Cs2FeF4 (I4/mmm)

The starting structure is that of K2CuF4 (I41/acd), with Cu replaced by Fe, and K replaced by Cs.

VASP relaxed the atoms and the lattice in PBE+U, with PBE PAW potentials (F, Fe_pv, Cs_sv), a 520 eV cutoff, Gaussian smearing of 0.05 eV, U = 5.3 eV on Fe d and 4×4×4 k-points along the computed cell's own vectors. r2SCAN was run once at that geometry, with no U, from the same starting spins. The spins are collinear and spin–orbit coupling is left out, so no moment has an orbital part. An atom's moment is the part within a sphere round it, so the atoms' moments needn't add up to the cell's. In a test, such moments on V to Ni lay typically 0.2 to 0.4 μB from measured ordered moments. In a test, a search of spin orders like the one below ended with antiparallel spins for three in four known antiferromagnets, and with parallel ones for seven in eight ferromagnets.

Computing times, on virtual CPUs of a shared server
Method | k-points | Work | Runs | Total CPU time
PBE+U (VASP) | 4×4×4 | 1 cell of 28 atoms, relaxed | 6 | 9 h
r2SCAN (VASP) | 4×4×4 | 1 cell of 28 atoms, fixed geometry | 1 | 3.8 h
A total includes any relaxation, mostly from another method's geometry, and further runs for band edges, spin states, other properties or references, whose cells and meshes can differ.

The PBE+U formation energy is against the pure elements, each relaxed by the same method but with no U on Fe. It includes the fitted corrections of Wang et al. (2021) that the Materials Project uses: −0.462 eV for each F and −2.256 eV for each Fe. In a test on known compounds, such values lay typically 0.05 eV per atom from measured enthalpies, and over 0.18 in one case of ten. It doesn't show whether the crystal is stable against other compounds.

The crystal is tetragonal (I4/mmm). Its 28-atom cell in fractional coordinates:
a, b, c = 6.247, 6.247, 15.291 Å; α, β, γ = 101.79°, 78.21°, 90°
F 0 0 0.5
F 0.5 0 0.5
F 0 0.5 0.5
F 0.5 0.5 0.5
F 0.25 0.25 0
F 0.75 0.25 0
F 0.25 0.75 0
F 0.75 0.75 0
F 0.3193 0.6807 0.3614
F 0.6807 0.3193 0.6386
F 0.1807 0.8193 0.6386
F 0.8193 0.1807 0.3614
F 0.9307 0.5693 0.1386
F 0.5693 0.9307 0.8614
F 0.0693 0.4307 0.8614
F 0.4307 0.0693 0.1386
Fe 0.25 0.75 0.5
Fe 0.75 0.25 0.5
Fe 0.5 0 0
Fe 0 0.5 0
Cs 0.4276 0.5724 0.1448
Cs 0.5724 0.4276 0.8552
Cs 0.0724 0.9276 0.8552
Cs 0.9276 0.0724 0.1448
Cs 0.3224 0.1776 0.3552
Cs 0.1776 0.3224 0.6448
Cs 0.6776 0.8224 0.6448
Cs 0.8224 0.6776 0.3552

Spin moments in μB, in the same order of atoms:
PBE+U: 0.00 0.00 0.00 0.00 0.00 0.00 0.00 0.00 0.03 −0.03 0.03 −0.03 −0.03 0.03 −0.03 0.03 3.77 −3.77 3.77 −3.77 0.00 0.00 0.00 0.00 0.00 0.00 0.00 0.00
r2SCAN: 0.00 0.00 0.00 0.00 0.00 0.00 0.00 0.00 0.05 −0.05 0.05 −0.05 −0.05 0.05 −0.05 0.05 3.68 −3.68 3.68 −3.68 0.00 0.00 0.00 0.00 0.00 0.00 0.00 0.00

Property | Method and value
Net spin moment of the 28-atom cell | PBE+U gives 0.00 μB, r2SCAN gives 0.00 μB
Formation energy | PBE+U gives −2.835 eV/atom
Volume | PBE+U gives 20.40 Å³ per atom

In PBE+U the state given has antiparallel spins that cancel, and a gap at the computed k-points. Its spins started with sizes of 5 μB on Fe. The crystal was first relaxed from a start with parallel spins, and two other patterns of signs were then tried at that geometry. The lower lay 13 meV per atom of Fe below the first state, so it was relaxed in its turn and is the one given. The first had parallel spins, with a net moment of 16.00 μB for this cell. An order that wasn't tried may lie lower. The relaxation kept the symmetry of the atoms and their starting spins. Any distortions of under 0.02 Å were then averaged out. The crystal started in the space group I41/acd and ended in I4/mmm. That change may belong to this one state at 0 K, and need not be seen in a sample.